Relaxed structures: NiGe

In NiGe, one Ge atom in 16 was replaced by Al or As. All runs used one cell of 32 atoms, in which the atoms and the lattice relaxed.

NiGe (Pnma), relaxed in PBE:
{"group": "Pnma", "cell": {"a": 5.39, "b": 3.483, "c": 5.852}, "sites": [["Ge", "4c", 0.1901, 0.25, 0.5874], ["Ni", "4c", 0.0056, 0.25, 0.1908]]}

Al substituting for Ge in NiGe (Pnma), 1 in 16, relaxed in PBE:
32
Lattice="-5.4058 0 -5.8603 5.4009 0 -5.8557 5.4033 -6.9211 0.0023" pbc="T T T"
Ni -0.035 -0.863 -10.595
Ni 2.678 -4.326 -9.915
Ge 6.426 -6.052 -9.293
Ge 1.004 -2.613 -9.274
Ge 4.364 -4.326 -8.272
Ge -1.036 -0.878 -8.289
Ni 2.733 -6.064 -7.665
Ni 8.127 -6.056 -7.677
Ni 2.733 -2.587 -7.665
Ni 5.42 -6.07 -6.974
Ni 5.42 -2.581 -6.974
Ni 0.049 -2.549 -6.961
Ge 1.649 -4.326 -6.385
Ge 7.079 -4.326 -6.394
Ge -3.718 -0.88 -6.351
Ge 1.686 -0.851 -6.349
Ge 9.132 -6.053 -5.369
Ge -1.675 -2.598 -5.374
Ge 3.728 -6.048 -5.328
Ge 3.728 -2.603 -5.328
Ni -0.04 -4.326 -4.753
Ni 5.383 -4.326 -4.758
Ni -0.032 -0.868 -4.737
Ni 2.655 -4.326 -4.044
Ni -2.742 -0.881 -4.044
Ni 2.662 -0.849 -4.042
Ge 6.41 -6.038 -3.414
Ge 1.025 -2.599 -3.437
Al 4.413 -4.326 -2.407
Ge -1.034 -0.852 -2.431
Ni 2.726 -2.595 -1.821
Ni 5.455 -6.103 -1.1

Al substituting for Ge in NiGe (Pnma), 1 in 16, relaxed in r2SCAN:
32
Lattice="-5.3323 0 -5.8213 5.3269 0 -5.8162 5.3296 -6.8388 0.0025" pbc="T T T"
Ni -0.032 -0.852 -10.515
Ni 2.644 -4.274 -9.86
Ge 6.34 -5.979 -9.22
Ge 0.991 -2.581 -9.203
Ge 4.3 -4.274 -8.226
Ge -1.025 -0.867 -8.244
Ni 2.691 -5.991 -7.603
Ni 8.01 -5.986 -7.616
Ni 2.691 -2.557 -7.603
Ni 5.343 -5.997 -6.937
Ni 5.343 -2.551 -6.937
Ni 0.046 -2.509 -6.921
Ge 1.619 -4.274 -6.333
Ge 6.983 -4.274 -6.343
Ge -3.667 -0.87 -6.297
Ge 1.662 -0.84 -6.295
Ge 3.68 -5.974 -5.303
Ge 9.009 -5.982 -5.343
Ge -1.65 -2.567 -5.348
Ge 3.68 -2.574 -5.303
Ni -0.037 -4.274 -4.709
Ni 5.315 -4.274 -4.719
Ni -0.029 -0.858 -4.696
Ni 2.621 -4.274 -4.027
Ni -2.701 -0.87 -4.027
Ni 2.629 -0.84 -4.025
Ge 6.323 -5.967 -3.381
Ge 1.013 -2.569 -3.404
Al 4.354 -4.274 -2.398
Ge -1.022 -0.843 -2.426
Ni 2.683 -2.562 -1.799
Ni 5.378 -6.039 -1.1

As substituting for Ge in NiGe (Pnma), 1 in 16, relaxed in PBE:
32
Lattice="-5.3606 0 -5.8283 5.3602 0 -5.8279 5.3604 -7.0463 0.0002" pbc="T T T"
Ni -0.034 -0.885 -10.546
Ni 2.64 -4.404 -9.845
Ge 6.375 -6.17 -9.262
Ge 1.037 -2.624 -9.277
Ge 4.347 -4.404 -8.223
Ge -1.019 -0.874 -8.217
Ni 2.709 -6.16 -7.63
Ni 8.077 -6.156 -7.623
Ni 2.709 -2.648 -7.63
Ni 0.02 -2.657 -6.95
Ni 5.399 -6.159 -6.94
Ni 5.399 -2.649 -6.94
Ge -3.705 -0.876 -6.359
Ge 1.656 -0.886 -6.359
Ge 1.668 -4.404 -6.339
Ge 7.016 -4.404 -6.327
Ge 3.695 -6.169 -5.322
Ge 9.06 -6.167 -5.292
Ge -1.661 -2.641 -5.292
Ge 3.695 -2.638 -5.322
Ni -0.03 -4.404 -4.708
Ni 5.32 -4.404 -4.69
Ni -0.033 -0.876 -4.718
Ni 2.655 -4.404 -4.023
Ni -2.708 -0.869 -4.031
Ni 2.653 -0.893 -4.031
Ge 6.397 -6.184 -3.449
Ge 1.015 -2.638 -3.434
As 4.331 -4.404 -2.407
Ge -1.019 -0.887 -2.389
Ni 2.717 -2.652 -1.795
Ni 5.38 -6.15 -1.122

As substituting for Ge in NiGe (Pnma), 1 in 16, relaxed in r2SCAN:
32
Lattice="-5.286 0 -5.7957 5.2857 0 -5.7955 5.2858 -6.9606 0.0001" pbc="T T T"
Ni -0.028 -0.876 -10.475
Ni 2.609 -4.35 -9.803
Ge 6.289 -6.096 -9.198
Ge 1.029 -2.592 -9.214
Ge 4.284 -4.35 -8.189
Ge -1.007 -0.865 -8.184
Ni 2.668 -6.085 -7.577
Ni 7.96 -6.084 -7.568
Ni 2.668 -2.616 -7.577
Ni 5.319 -6.085 -6.913
Ni 0.016 -2.629 -6.924
Ni 5.319 -2.616 -6.913
Ge 1.643 -4.35 -6.291
Ge 6.913 -4.35 -6.28
Ge -3.658 -0.864 -6.311
Ge 1.628 -0.876 -6.311
Ge 3.647 -6.095 -5.305
Ge 8.937 -6.092 -5.274
Ge -1.634 -2.608 -5.275
Ge 3.647 -2.606 -5.305
Ni -0.026 -4.35 -4.671
Ni -0.028 -0.864 -4.68
Ni 5.251 -4.35 -4.65
Ni 2.622 -4.35 -4.016
Ni -2.665 -0.857 -4.02
Ni 2.62 -0.883 -4.02
Ge 6.315 -6.109 -3.418
Ge 1.003 -2.605 -3.403
As 4.261 -4.35 -2.403
Ge -1.007 -0.875 -2.388
Ni 2.674 -2.617 -1.773
Ni 5.302 -6.072 -1.128
